Relaxed structures: CuS

In CuS, every Cu atom was replaced by Mg or Cd. Each began in the structure of CuS, and the atoms and the lattice relaxed within its symmetry.

CuS (P63mc), relaxed in OFR2 (VASP):
{"group": "P6_3mc", "cell": {"a": 3.618, "c": 24.022}, "sites": [["Cu", "2a", 0, 0, 0.0005], ["Cu", "2b", "1/3", "2/3", 0.1253], ["Cu", "2b", "1/3", "2/3", 0.3762], ["Cu", "2b", "1/3", "2/3", 0.7503], ["S", "2a", 0, 0, 0.0931], ["S", "2b", "1/3", "2/3", 0.2177], ["S", "2b", "1/3", "2/3", 0.4689], ["S", "2b", "1/3", "2/3", 0.8433]]}

MgS (P63mc), relaxed in OFR2 (VASP):
{"group": "P6_3mc", "cell": {"a": 3.981, "c": 25.903}, "sites": [["Mg", "2a", 0, 0, 0.4998], ["Mg", "2b", "1/3", "2/3", 0.125], ["Mg", "2b", "1/3", "2/3", 0.3746], ["Mg", "2b", "1/3", "2/3", 0.7502], ["S", "2a", 0, 0, 0.0939], ["S", "2b", "1/3", "2/3", 0.219], ["S", "2b", "1/3", "2/3", 0.4687], ["S", "2b", "1/3", "2/3", 0.844]]}

CdS (P63mc), relaxed in OFR2 (VASP):
{"group": "P6_3mc", "cell": {"a": 4.139, "c": 27.005}, "sites": [["Cd", "2a", 0, 0, 0.4999], ["Cd", "2b", "1/3", "2/3", 0.125], ["Cd", "2b", "1/3", "2/3", 0.3749], ["Cd", "2b", "1/3", "2/3", 0.75], ["S", "2a", 0, 0, 0.0938], ["S", "2b", "1/3", "2/3", 0.2188], ["S", "2b", "1/3", "2/3", 0.4688], ["S", "2b", "1/3", "2/3", 0.8439]]}
